Relaxed structures: AgCuIn4

One point defect at a time was put into AgCuIn4: Cu vacancy; In-on-Cu antisite; Cu-on-In antisite. The perfect cell has 24 atoms. Its lattice was held, and the atoms relaxed.

A neutral Cu vacancy in AgCuIn4 (I422), 24-atom cell, relaxed in r2SCAN:
{"group": "I422", "cell": {"a": 9.665, "c": 10.76}, "sites": [["Ag", "4c", 0, 0.5, 0], ["Ag", "4e", 0, 0, 0.2607], ["Cu", "2a", 0, 0, 0], ["Cu", "4d", 0, 0.5, 0.25], ["In", "16k", 0.0854, 0.2482, 0.8711], ["In", "16k", 0.0964, 0.249, 0.3779]]}

A neutral Cu vacancy in AgCuIn4 (I422), 24-atom cell, relaxed in r2SCAN+D3(BJ):
{"group": "I422", "cell": {"a": 9.596, "c": 10.675}, "sites": [["Ag", "4c", 0, 0.5, 0], ["Ag", "4e", 0, 0, 0.2618], ["Cu", "2a", 0, 0, 0], ["Cu", "4d", 0, 0.5, 0.25], ["In", "16k", 0.0853, 0.248, 0.8708], ["In", "16k", 0.0969, 0.2486, 0.3786]]}

A neutral In-on-Cu antisite in AgCuIn4 (I422), 24-atom cell, relaxed in r2SCAN:
{"group": "I422", "cell": {"a": 9.665, "c": 10.76}, "sites": [["Ag", "4c", 0, 0.5, 0], ["Ag", "4e", 0, 0, 0.2423], ["Cu", "2a", 0, 0, 0], ["Cu", "4d", 0, 0.5, 0.25], ["In", "2b", 0, 0, 0.5], ["In", "16k", 0.0934, 0.2618, 0.3655], ["In", "16k", 0.0969, 0.2505, 0.8781]]}

A neutral In-on-Cu antisite in AgCuIn4 (I422), 24-atom cell, relaxed in r2SCAN+D3(BJ):
{"group": "I422", "cell": {"a": 9.596, "c": 10.675}, "sites": [["Ag", "4c", 0, 0.5, 0], ["Ag", "4e", 0, 0, 0.2426], ["Cu", "2a", 0, 0, 0], ["Cu", "4d", 0, 0.5, 0.25], ["In", "2b", 0, 0, 0.5], ["In", "16k", 0.0938, 0.2615, 0.3658], ["In", "16k", 0.0967, 0.2506, 0.878]]}

A neutral Cu-on-In antisite in AgCuIn4 (I422), 24-atom cell, relaxed in r2SCAN:
24
Lattice="-5.3801 0 6.8342 5.3801 6.8342 0 -5.3801 0 -6.8342" pbc="T T T"
Ag -0.02 6.817 -6.787
In -1.431 4.468 -5.787
In -4.035 2.303 -5.72
Ag -2.67 3.37 -3.4
Cu 0.021 3.449 -3.394
Cu -5.389 3.374 -3.347
In -4.066 1.137 -2.27
In -1.31 5.648 -2.233
Cu 1.345 5.28 -1.863
In -1.259 2.369 -1.051
In -4.035 4.504 -1.087
In -6.831 2.307 -1.002
Cu -2.681 6.764 0.044
Ag 0.017 6.782 0.033
Cu 2.669 6.811 -0.031
In -4.035 2.346 1.071
In -1.239 4.419 1.11
In -4.004 5.687 2.28
In 1.365 5.721 2.34
In -6.666 1.008 2.412
In -1.404 1.005 2.409
Ag -2.707 3.384 3.469
In -4.055 1.077 4.53
In -1.38 5.65 4.604

A neutral Cu-on-In antisite in AgCuIn4 (I422), 24-atom cell, relaxed in PBEsol:
24
Lattice="-5.3468 0 6.7726 5.3468 6.7726 0 -5.3468 0 -6.7726" pbc="T T T"
Ag -0.005 6.764 -6.723
In -4.01 2.377 -5.763
In -1.399 4.435 -5.722
Ag -2.668 3.337 -3.377
Cu 0.015 3.401 -3.353
Cu -5.356 3.35 -3.328
In -4.032 1.09 -2.27
In -1.298 5.601 -2.228
Cu 1.337 5.135 -1.749
In -4.01 4.451 -1.065
In -6.755 2.292 -1.008
In -1.274 2.336 -1.048
Cu -2.664 6.715 0.037
Ag 0.017 6.718 0.031
Cu 2.658 6.739 -0.014
In -4.01 2.308 1.079
In -1.265 4.394 1.094
In -3.989 5.656 2.296
In 1.35 5.672 2.326
In -6.659 1.004 2.373
In -1.361 1.014 2.383
Ag -2.691 3.355 3.441
In -4.024 1.06 4.487
In -1.376 5.614 4.558

A neutral Cu-on-In antisite in AgCuIn4 (I422), 24-atom cell, relaxed in r2SCAN+D3(BJ):
24
Lattice="-5.3377 0 6.7857 5.3377 6.7857 0 -5.3377 0 -6.7857" pbc="T T T"
Ag -0.011 6.773 -6.733
In -4.003 2.343 -5.735
In -1.414 4.439 -5.743
Ag -2.658 3.34 -3.38
Cu 0.016 3.41 -3.371
Cu -5.346 3.348 -3.329
In -4.029 1.105 -2.264
In -1.302 5.612 -2.227
Cu 1.334 5.191 -1.799
In -4.003 4.468 -1.075
In -6.765 2.296 -1
In -1.255 2.35 -1.046
Cu -2.66 6.722 0.045
Ag 0.016 6.736 0.035
Cu 2.653 6.764 -0.018
In -4.003 2.328 1.064
In -1.242 4.393 1.097
In -3.977 5.657 2.287
In 1.351 5.683 2.33
In -6.631 0.999 2.391
In -1.376 1.002 2.394
Ag -2.684 3.358 3.443
In -4.02 1.063 4.495
In -1.367 5.62 4.567
